Relaxed structures: InBi

In InBi, every In atom was replaced by Ga, Au or Tl. Each began in the structure of InBi, and the atoms and the lattice relaxed within its symmetry.

InBi (P4/nmm), relaxed in PBE+D3(BJ) (our DFT code):
{"group": "P4/nmm", "origin": 2, "cell": {"a": 4.911, "c": 4.888}, "sites": [["Bi", "2c", 0.25, 0.25, 0.6016], ["In", "2a", 0.25, 0.75, 0]]}

InBi (P4/nmm), relaxed in PBE+D3 (VASP):
{"group": "P4/nmm", "origin": 2, "cell": {"a": 4.881, "c": 5.13}, "sites": [["Bi", "2c", 0.25, 0.25, 0.6209], ["In", "2a", 0.25, 0.75, 0]]}

InBi (P4/nmm), relaxed in r2SCAN+rVV10 (our DFT code):
{"group": "P4/nmm", "origin": 2, "cell": {"a": 4.877, "c": 5.112}, "sites": [["Bi", "2c", 0.25, 0.25, 0.6312], ["In", "2a", 0.25, 0.75, 0]]}

InBi (P4/nmm), relaxed in vdW-DF (SIESTA):
{"group": "P4/nmm", "origin": 2, "cell": {"a": 5.111, "c": 5.302}, "sites": [["Bi", "2c", 0.25, 0.25, 0.6267], ["In", "2a", 0.25, 0.75, 0]]}

GaBi (P4/nmm), relaxed in PBE+D3(BJ) (our DFT code):
{"group": "P4/nmm", "origin": 2, "cell": {"a": 4.671, "c": 4.753}, "sites": [["Bi", "2c", 0.25, 0.25, 0.6213], ["Ga", "2a", 0.25, 0.75, 0]]}

AuBi (P4/mmm), relaxed in PBE+D3(BJ) (our DFT code):
{"group": "P4/mmm", "cell": {"a": 3.611, "c": 3.55}, "sites": [["Au", "1a", 0, 0, 0], ["Bi", "1d", 0.5, 0.5, 0.5]]}

AuBi (P4/mmm), relaxed in r2SCAN+rVV10 (our DFT code):
{"group": "P4/mmm", "cell": {"a": 3.618, "c": 3.552}, "sites": [["Au", "1a", 0, 0, 0], ["Bi", "1d", 0.5, 0.5, 0.5]]}

TlBi (P4/mmm), relaxed in PBE+D3(BJ) (our DFT code):
{"group": "P4/mmm", "cell": {"a": 3.397, "c": 5.293}, "sites": [["Bi", "1d", 0.5, 0.5, 0.5], ["Tl", "1a", 0, 0, 0]]}

TlBi (P4/mmm), relaxed in PBE+D3 (VASP):
{"group": "P4/mmm", "cell": {"a": 3.402, "c": 5.385}, "sites": [["Bi", "1d", 0.5, 0.5, 0.5], ["Tl", "1a", 0, 0, 0]]}

TlBi (P4/mmm), relaxed in r2SCAN+rVV10 (our DFT code):
{"group": "P4/mmm", "cell": {"a": 3.394, "c": 5.34}, "sites": [["Bi", "1d", 0.5, 0.5, 0.5], ["Tl", "1a", 0, 0, 0]]}

TlBi (P4/mmm), relaxed in vdW-DF (SIESTA):
{"group": "P4/mmm", "cell": {"a": 3.557, "c": 5.676}, "sites": [["Bi", "1d", 0.5, 0.5, 0.5], ["Tl", "1a", 0, 0, 0]]}

AuBi (P4/nmm), held on the lattice of InBi, relaxed in PBE+D3(BJ) (our DFT code):
{"group": "P4/nmm", "origin": 2, "cell": {"a": 4.911, "c": 4.888}, "sites": [["Au", "2a", 0.25, 0.75, 0], ["Bi", "2c", 0.25, 0.25, 0.6753]]}

AuBi (P4/nmm), held on the lattice of InBi, relaxed in r2SCAN+rVV10 (our DFT code):
{"group": "P4/nmm", "origin": 2, "cell": {"a": 4.88, "c": 5.107}, "sites": [["Au", "2a", 0.25, 0.75, 0], ["Bi", "2c", 0.25, 0.25, 0.7072]]}
